Relaxed structures: HfVS4

Biaxial strain was applied to HfVS4 in the (0001) plane. Positive strain is tensile. The atoms and the rest of the lattice relaxed, so that the only stress is the imposed one.

HfVS4 (P-3m1), spin-polarized, relaxed in PBE+D3(BJ) (VASP):
{"group": "P-3m1", "cell": {"a": 3.433, "c": 22.263}, "sites": [["Hf", "2c", 0, 0, 0.1309], ["S", "2d", "1/3", "2/3", 0.1996], ["S", "2d", "1/3", "2/3", 0.442], ["S", "2d", "1/3", "2/3", 0.679], ["S", "2d", "1/3", "2/3", 0.9377], ["V", "2c", 0, 0, 0.3814]]}

HfVS4 (P-3m1), -2% biaxial strain in the (0001) plane, spin-polarized, relaxed in PBE+D3(BJ) (VASP):
{"group": "P-3m1", "cell": {"a": 3.364, "c": 22.468}, "sites": [["Hf", "2c", 0, 0, 0.1304], ["S", "2d", "1/3", "2/3", 0.1998], ["S", "2d", "1/3", "2/3", 0.4421], ["S", "2d", "1/3", "2/3", 0.6804], ["S", "2d", "1/3", "2/3", 0.9389], ["V", "2c", 0, 0, 0.3808]]}

HfVS4 (P-3m1), -1% biaxial strain in the (0001) plane, spin-polarized, relaxed in PBE+D3(BJ) (VASP):
{"group": "P-3m1", "cell": {"a": 3.399, "c": 22.367}, "sites": [["Hf", "2c", 0, 0, 0.1307], ["S", "2d", "1/3", "2/3", 0.1996], ["S", "2d", "1/3", "2/3", 0.442], ["S", "2d", "1/3", "2/3", 0.6797], ["S", "2d", "1/3", "2/3", 0.9383], ["V", "2c", 0, 0, 0.3811]]}

HfVS4 (P-3m1), +1% biaxial strain in the (0001) plane, spin-polarized, relaxed in PBE+D3(BJ) (VASP):
{"group": "P-3m1", "cell": {"a": 3.467, "c": 22.15}, "sites": [["Hf", "2c", 0, 0, 0.1312], ["S", "2d", "1/3", "2/3", 0.1995], ["S", "2d", "1/3", "2/3", 0.442], ["S", "2d", "1/3", "2/3", 0.6783], ["S", "2d", "1/3", "2/3", 0.9371], ["V", "2c", 0, 0, 0.3816]]}

HfVS4 (P-3m1), +2% biaxial strain in the (0001) plane, spin-polarized, relaxed in PBE+D3(BJ) (VASP):
{"group": "P-3m1", "cell": {"a": 3.502, "c": 22.027}, "sites": [["Hf", "2c", 0, 0, 0.1316], ["S", "2d", "1/3", "2/3", 0.1996], ["S", "2d", "1/3", "2/3", 0.442], ["S", "2d", "1/3", "2/3", 0.6774], ["S", "2d", "1/3", "2/3", 0.9364], ["V", "2c", 0, 0, 0.382]]}

HfVS4 (P-3m1), +2% biaxial strain in the (0001) plane, other dimensions held, spin-polarized, relaxed in PBE+D3(BJ) (VASP):
{"group": "P-3m1", "cell": {"a": 3.502, "c": 22.263}, "sites": [["Hf", "2c", 0, 0, 0.1316], ["S", "2d", "1/3", "2/3", 0.1989], ["S", "2d", "1/3", "2/3", 0.4415], ["S", "2d", "1/3", "2/3", 0.677], ["S", "2d", "1/3", "2/3", 0.9358], ["V", "2c", 0, 0, 0.382]]}
